Tl2Ni2O3F2 (C2/m)

The starting structure is that of K2Al2O3F2 (C2/m), with Al replaced by Ni, and K replaced by Tl.

VASP relaxed the atoms and the lattice in PBE+U, with PBE PAW potentials (O, F, Ni_pv, Tl_d), a 520 eV cutoff, Gaussian smearing of 0.05 eV, U = 6.2 eV on Ni d and 4×4×4 k-points along the computed cell's own vectors. r2SCAN was run once at that geometry, with no U, from the same starting spins. The spins are collinear and spin–orbit coupling is left out, so no moment has an orbital part. An atom's moment is the part within a sphere round it, so the atoms' moments needn't add up to the cell's. In a test, such moments on V to Ni lay typically 0.2 to 0.4 μB from measured ordered moments. In a test, a search of spin orders like the one below ended with antiparallel spins for three in four known antiferromagnets, and with parallel ones for seven in eight ferromagnets.

Computing times, on virtual CPUs of a shared server
Method | k-points | Work | Runs | Total CPU time
PBE+U (VASP) | 4×4×4 | 1 cell of 18 atoms, relaxed | 16 | 31 h
r2SCAN (VASP) | 4×4×4 | 1 cell of 18 atoms, fixed geometry | 1 | 2.4 h
A total includes any relaxation, mostly from another method's geometry, and further runs for band edges, spin states, other properties or references, whose cells and meshes can differ.

A machine-learned potential finds that the relaxed structure, once disturbed, distorts and gains about 35 meV per atom or more. The PBE+U formation energy is against the pure elements, each relaxed by the same method but with no U on Ni. It includes the fitted corrections of Wang et al. (2021) that the Materials Project uses: −0.687 eV for each O, −0.462 eV for each F and −2.541 eV for each Ni. In a test on known compounds, such values lay typically 0.05 eV per atom from measured enthalpies, and over 0.18 in one case of ten. It doesn't show whether the crystal is stable against other compounds.

Net spin moment of the 18-atom cell: PBE+U gives 0.00 μB, r2SCAN gives 0.00 μB
Formation energy: PBE+U gives −1.323 eV/atom
Volume: PBE+U gives 14.66 Å³ per atom

In PBE+U the state given has antiparallel spins that cancel, and a gap at the computed k-points. Its spins started with sizes of 1 μB on Ni. The crystal was first relaxed from a start with parallel spins, and two other patterns of signs were then tried at that geometry. The lower lay 44 meV per atom of Ni below the first state, so it was relaxed in its turn and is the one given. The first had parallel spins, with a net moment of 8.00 μB for this cell. An order that wasn't tried may lie lower. The relaxation kept the symmetry of the atoms and their starting spins. Any distortions of under 0.02 Å were then averaged out.

The crystal is monoclinic (C2/m). Its 18-atom cell in extended XYZ format, in Å:
18
Lattice="5.5374 -4.0753 0.3567 5.5374 4.0753 0.3567 0.2495 0 5.8631" pbc="T T T"
O 2.769 -2.038 0.178
O 9.517 0 4.662
O 5.537 1.376 0.357
O 2.769 2.038 0.178
O 5.537 -1.376 0.357
O 1.808 0 1.915
F 7.073 1.435 3.357
F 4.251 1.435 3.219
F 7.073 -1.435 3.357
F 4.251 -1.435 3.219
Ni 6.736 2.326 1.635
Ni 4.589 2.326 4.941
Ni 6.736 -2.326 1.635
Ni 4.589 -2.326 4.941
Tl 9.447 0 2.237
Tl 7.391 0 5.284
Tl 3.933 0 1.292
Tl 1.877 0 4.339

Spin moments in μB, in the same order of atoms:
PBE+U: 0.00 0.00 0.03 0.00 −0.03 0.00 0.03 0.03 −0.03 −0.03 1.76 1.76 −1.76 −1.76 0.00 0.00 0.00 0.00
r2SCAN: 0.00 0.00 0.07 0.00 −0.07 0.00 0.05 0.05 −0.05 −0.05 1.60 1.60 −1.60 −1.60 0.00 0.00 0.00 0.00